Relaxed structures: Zr4TiCrN6

In Zr4TiCrN6, every Ti atom was replaced by V or Hf. Each began in the structure of Zr4TiCrN6, and the atoms and the lattice relaxed within its symmetry.

Zr4TiCrN6 (C2/m), spin-polarized, unstable to distortion according to a learned potential, relaxed in PBEsol:
{"group": "C2/m", "cell": {"a": 12.451, "b": 3.071, "c": 7.347, "beta": 107.1}, "sites": [["Cr", "2c", 0, 0, 0.5], ["N", "4i", 0.0009, 0, 0.7452], ["N", "4i", 0.1682, 0, 0.5834], ["N", "4i", 0.1699, 0, 0.0869], ["Ti", "2a", 0, 0, 0], ["Zr", "4i", 0.1487, 0.5, 0.3354], ["Zr", "4i", 0.1502, 0.5, 0.8132]]}

Zr4TiCrN6 (C2/m), spin-polarized, unstable to distortion according to a learned potential, relaxed in HSE06:
{"group": "C2/m", "cell": {"a": 12.416, "b": 3.12, "c": 7.416, "beta": 107.36}, "sites": [["Cr", "2c", 0, 0, 0.5], ["N", "4i", 0.0015, 0, 0.7491], ["N", "4i", 0.1708, 0, 0.5834], ["N", "4i", 0.1709, 0, 0.0895], ["Ti", "2a", 0, 0, 0], ["Zr", "4i", 0.1467, 0.5, 0.3325], ["Zr", "4i", 0.1498, 0.5, 0.8136]]}

Zr4VCrN6 (C2/m), spin-polarized, unstable to distortion according to a learned potential, relaxed in PBEsol:
{"group": "C2/m", "cell": {"a": 12.462, "b": 3.057, "c": 7.194, "beta": 106.77}, "sites": [["Cr", "2c", 0, 0, 0.5], ["N", "4i", 0.0007, 0, 0.7486], ["N", "4i", 0.1681, 0, 0.583], ["N", "4i", 0.1686, 0, 0.0856], ["V", "2a", 0, 0, 0], ["Zr", "4i", 0.1492, 0.5, 0.3288], ["Zr", "4i", 0.1502, 0.5, 0.8208]]}

Zr4VCrN6 (C2/m), spin-polarized, unstable to distortion according to a learned potential, relaxed in HSE06 (doubtful):
{"group": "C2/m", "cell": {"a": 12.483, "b": 3.108, "c": 7.239, "beta": 106.92}, "sites": [["Cr", "2c", 0, 0, 0.5], ["N", "4i", 0.0007, 0, 0.7529], ["N", "4i", 0.1698, 0, 0.5825], ["N", "4i", 0.1718, 0, 0.088], ["V", "2a", 0, 0, 0], ["Zr", "4i", 0.1489, 0.5, 0.3243], ["Zr", "4i", 0.1495, 0.5, 0.8245]]}

Zr4HfCrN6 (C2/m), spin-polarized, relaxed in PBEsol:
{"group": "C2/m", "cell": {"a": 12.336, "b": 3.192, "c": 8.023, "beta": 107.99}, "sites": [["Cr", "2c", 0, 0, 0.5], ["Hf", "2a", 0, 0, 0], ["N", "4i", 0.0217, 0, 0.7487], ["N", "4i", 0.1689, 0, 0.5618], ["N", "4i", 0.1727, 0, 0.1602], ["Zr", "4i", 0.1415, 0.5, 0.3401], ["Zr", "4i", 0.1503, 0.5, 0.7474]]}

Zr4HfCrN6 (C2/m), spin-polarized, relaxed in HSE06:
{"group": "C2/m", "cell": {"a": 12.368, "b": 3.225, "c": 8.136, "beta": 108.33}, "sites": [["Cr", "2c", 0, 0, 0.5], ["Hf", "2a", 0, 0, 0], ["N", "4i", 0.0265, 0, 0.7533], ["N", "4i", 0.1697, 0, 0.559], ["N", "4i", 0.173, 0, 0.1658], ["Zr", "4i", 0.1415, 0.5, 0.3387], ["Zr", "4i", 0.1511, 0.5, 0.7431]]}
